Relaxed structures: TiSiC2

In TiSiC2, every Ti atom was replaced by V, Hf or Ta. Each began in the structure of TiSiC2, and the atoms and the lattice relaxed within its symmetry.

VSiC2 (Pm), spin-polarized, relaxed in PBE (VASP):
{"group": "Pm", "cell": {"a": 5.492, "b": 3.125, "c": 12.933, "beta": 90.19}, "sites": [["C", "1a", 0.0021, 0, 0.0584], ["C", "1a", 0.0033, 0, 0.4539], ["C", "1a", 0.3225, 0, 0.2556], ["C", "1a", 0.3277, 0, 0.844], ["C", "1a", 0.666, 0, 0.6454], ["C", "1b", 0.1664, 0.5, 0.6489], ["C", "1b", 0.4874, 0.5, 0.453], ["C", "1b", 0.5068, 0.5, 0.0487], ["C", "1b", 0.8392, 0.5, 0.2489], ["C", "1b", 0.8465, 0.5, 0.8425], ["Si", "1a", 0.3315, 0, 0.4018], ["Si", "1a", 0.9984, 0, 0.6022], ["Si", "1a", 0.9998, 0, 0.2033], ["Si", "1b", 0.1749, 0.5, 0.7968], ["Si", "1b", 0.4977, 0.5, 0.6013], ["V", "1a", 0.3308, 0, 0.9998], ["V", "1a", 0.6657, 0, 0.8012], ["V", "1b", 0.4986, 0.5, 0.1969], ["V", "1b", 0.8265, 0.5, 0.3995], ["V", "1b", 0.8413, 0.5, 0.9981]]}

HfSiC2 (Pm), relaxed in PBE (VASP):
{"group": "Pm", "cell": {"a": 5.532, "b": 3.286, "c": 13.851, "beta": 98.77}, "sites": [["C", "1a", 0.0959, 0, 0.0976], ["C", "1a", 0.3289, 0, 0.284], ["C", "1a", 0.3808, 0, 0.8122], ["C", "1a", 0.6876, 0, 0.6417], ["C", "1a", 0.9561, 0, 0.448], ["C", "1b", 0.1646, 0.5, 0.6386], ["C", "1b", 0.4314, 0.5, 0.4684], ["C", "1b", 0.4833, 0.5, 0.025], ["C", "1b", 0.8118, 0.5, 0.2267], ["C", "1b", 0.9746, 0.5, 0.8768], ["Hf", "1a", 0.2814, 0, 0.9613], ["Hf", "1a", 0.7556, 0, 0.8044], ["Hf", "1b", 0.3937, 0.5, 0.176], ["Hf", "1b", 0.7347, 0.5, 0.3844], ["Hf", "1b", 0.8589, 0.5, 0.0441], ["Si", "1a", 0.2828, 0, 0.4186], ["Si", "1a", 0.9884, 0, 0.5896], ["Si", "1a", 0.9929, 0, 0.2234], ["Si", "1b", 0.2298, 0.5, 0.7763], ["Si", "1b", 0.5, 0.5, 0.603]]}

TaSiC2 (Pm), relaxed in PBE (VASP):
{"group": "Pm", "cell": {"a": 5.692, "b": 3.219, "c": 13.544, "beta": 90.97}, "sites": [["C", "1a", 0.0096, 0, 0.4605], ["C", "1a", 0.0128, 0, 0.0702], ["C", "1a", 0.3035, 0, 0.2668], ["C", "1a", 0.319, 0, 0.8337], ["C", "1a", 0.6664, 0, 0.6366], ["C", "1b", 0.168, 0.5, 0.6456], ["C", "1b", 0.4736, 0.5, 0.4539], ["C", "1b", 0.5157, 0.5, 0.0524], ["C", "1b", 0.8403, 0.5, 0.2509], ["C", "1b", 0.8684, 0.5, 0.8348], ["Si", "1a", 0.0008, 0, 0.602], ["Si", "1a", 0.3226, 0, 0.4066], ["Si", "1a", 0.9944, 0, 0.2081], ["Si", "1b", 0.1785, 0.5, 0.7882], ["Si", "1b", 0.4947, 0.5, 0.5975], ["Ta", "1a", 0.3336, 0, 0.9936], ["Ta", "1a", 0.6708, 0, 0.7961], ["Ta", "1b", 0.4869, 0.5, 0.2032], ["Ta", "1b", 0.8235, 0.5, 0.4033], ["Ta", "1b", 0.8504, 0.5, 0.9959]]}

HfSiC2 (Pm), held on the lattice of TiSiC2, relaxed in PBE (VASP):
{"group": "Pm", "cell": {"a": 5.678, "b": 3.213, "c": 12.967, "beta": 90.4}, "sites": [["C", "1a", 0.0374, 0, 0.9046], ["C", "1a", 0.046, 0, 0.5333], ["C", "1a", 0.1841, 0, 0.7164], ["C", "1a", 0.3969, 0, 0.1907], ["C", "1a", 0.7125, 0, 0.3593], ["C", "1b", 0.2039, 0.5, 0.3571], ["C", "1b", 0.4582, 0.5, 0.9777], ["C", "1b", 0.5169, 0.5, 0.551], ["C", "1b", 0.7046, 0.5, 0.7746], ["C", "1b", 0.9768, 0.5, 0.1245], ["Hf", "1a", 0.2657, 0, 0.0363], ["Hf", "1a", 0.7589, 0, 0.1902], ["Hf", "1b", 0.3175, 0.5, 0.8193], ["Hf", "1b", 0.8181, 0.5, 0.961], ["Hf", "1b", 0.8883, 0.5, 0.6122], ["Si", "1a", 0.0365, 0, 0.3962], ["Si", "1a", 0.3474, 0, 0.5879], ["Si", "1a", 0.8729, 0, 0.7845], ["Si", "1b", 0.2476, 0.5, 0.2186], ["Si", "1b", 0.5433, 0.5, 0.4046]]}
